Relaxed structures: Au5Ag6In3

Biaxial strain was applied to Au5Ag6In3 in the (0001) plane. Positive strain is tensile. Indices refer to the conventional cell of the ordered crystal (P3m1). The atoms and the rest of the lattice relaxed, so that the only stress is the imposed one.

Au5Ag6In3 (P3m1), -0.75% biaxial strain in the (0001) plane, relaxed in PBEsol (VASP):
{"group": "P3m1", "cell": {"a": 2.968, "c": 32.804}, "sites": [["Ag", "1a", 0, 0, 0.1024], ["Ag", "1a", 0, 0, 0.537], ["Ag", "1a", 0, 0, 0.8232], ["Ag", "1c", "2/3", "1/3", 0.32], ["Ag", "1c", "2/3", "1/3", 0.4677], ["Ag", "1c", "2/3", "1/3", 0.7541], ["Au", "1a", 0, 0, 0.6839], ["Au", "1a", 0, 0, 0.9629], ["Au", "1c", "2/3", "1/3", 0.0332], ["Au", "1c", "2/3", "1/3", 0.1724], ["Au", "1c", "2/3", "1/3", 0.8928], ["In", "1a", 0, 0, 0.2457], ["In", "1a", 0, 0, 0.3942], ["In", "1c", "2/3", "1/3", 0.6106]]}

Au5Ag6In3 (P3m1), -1.5% biaxial strain in the (0001) plane, relaxed in PBEsol (VASP):
{"group": "P3m1", "cell": {"a": 2.946, "c": 33.054}, "sites": [["Ag", "1a", 0, 0, 0.1024], ["Ag", "1a", 0, 0, 0.5369], ["Ag", "1a", 0, 0, 0.8231], ["Ag", "1c", "2/3", "1/3", 0.3201], ["Ag", "1c", "2/3", "1/3", 0.4677], ["Ag", "1c", "2/3", "1/3", 0.7541], ["Au", "1a", 0, 0, 0.6841], ["Au", "1a", 0, 0, 0.9628], ["Au", "1c", "2/3", "1/3", 0.0332], ["Au", "1c", "2/3", "1/3", 0.1722], ["Au", "1c", "2/3", "1/3", 0.8927], ["In", "1a", 0, 0, 0.2458], ["In", "1a", 0, 0, 0.3943], ["In", "1c", "2/3", "1/3", 0.6106]]}

Au5Ag6In3 (P3m1), -2.25% biaxial strain in the (0001) plane, relaxed in PBEsol (VASP):
{"group": "P3m1", "cell": {"a": 2.923, "c": 33.301}, "sites": [["Ag", "1a", 0, 0, 0.1025], ["Ag", "1a", 0, 0, 0.5367], ["Ag", "1a", 0, 0, 0.823], ["Ag", "1c", "2/3", "1/3", 0.3203], ["Ag", "1c", "2/3", "1/3", 0.4678], ["Ag", "1c", "2/3", "1/3", 0.7541], ["Au", "1a", 0, 0, 0.6841], ["Au", "1a", 0, 0, 0.9627], ["Au", "1c", "2/3", "1/3", 0.0333], ["Au", "1c", "2/3", "1/3", 0.1722], ["Au", "1c", "2/3", "1/3", 0.8925], ["In", "1a", 0, 0, 0.2459], ["In", "1a", 0, 0, 0.3944], ["In", "1c", "2/3", "1/3", 0.6105]]}

Au5Ag6In3 (P3m1), -2.25% biaxial strain in the (0001) plane, other dimensions held, relaxed in PBEsol (VASP):
{"group": "P3m1", "cell": {"a": 2.923, "c": 32.525}, "sites": [["Ag", "1a", 0, 0, 0.1032], ["Ag", "1a", 0, 0, 0.5367], ["Ag", "1a", 0, 0, 0.8225], ["Ag", "1c", "2/3", "1/3", 0.3205], ["Ag", "1c", "2/3", "1/3", 0.4673], ["Ag", "1c", "2/3", "1/3", 0.7535], ["Au", "1a", 0, 0, 0.6831], ["Au", "1a", 0, 0, 0.9629], ["Au", "1c", "2/3", "1/3", 0.0337], ["Au", "1c", "2/3", "1/3", 0.1734], ["Au", "1c", "2/3", "1/3", 0.8923], ["In", "1a", 0, 0, 0.2467], ["In", "1a", 0, 0, 0.3944], ["In", "1c", "2/3", "1/3", 0.6098]]}
